Relaxed structures: Ca4CTeI2

In Ca4CTeI2, every Te atom was replaced by S or Se. Each began in the structure of Ca4CTeI2, and the atoms and the lattice relaxed within its symmetry.

Ca4CSeI2 (C2/m), held on the lattice of Ca4CTeI2, relaxed in PBE (GPAW):
{"group": "C2/m", "cell": {"a": 15.148, "b": 4.164, "c": 7.756, "beta": 100.31}, "sites": [["C", "2b", 0, 0.5, 0], ["Ca", "4i", 0.0875, 0.5, 0.3093], ["Ca", "4i", 0.0896, 0, 0.9036], ["I", "4i", 0.2484, 0.5, 0.7464], ["Se", "2c", 0, 0, 0.5]]}
